Relaxed structures: TaSiC2

In TaSiC2, every Ta atom was replaced by Ti, V or Nb. Each began in the structure of TaSiC2, and the atoms and the lattice relaxed within its symmetry.

VSiC2 (P63mc), relaxed in PBEsol (Quantum ESPRESSO):
{"group": "P6_3mc", "cell": {"a": 3.087, "c": 10.47}, "sites": [["C", "2a", 0, 0, 0.4942], ["C", "2b", "1/3", "2/3", 0.7548], ["Si", "2a", 0, 0, 0.3105], ["V", "2b", "1/3", "2/3", 0.5646]]}

VSiC2 (P63mc), held on the lattice of TaSiC2, relaxed in PBEsol (Quantum ESPRESSO):
{"group": "P6_3mc", "cell": {"a": 3.188, "c": 11.039}, "sites": [["C", "2a", 0, 0, 0.4951], ["C", "2b", "1/3", "2/3", 0.7546], ["Si", "2a", 0, 0, 0.3099], ["V", "2b", "1/3", "2/3", 0.5644]]}
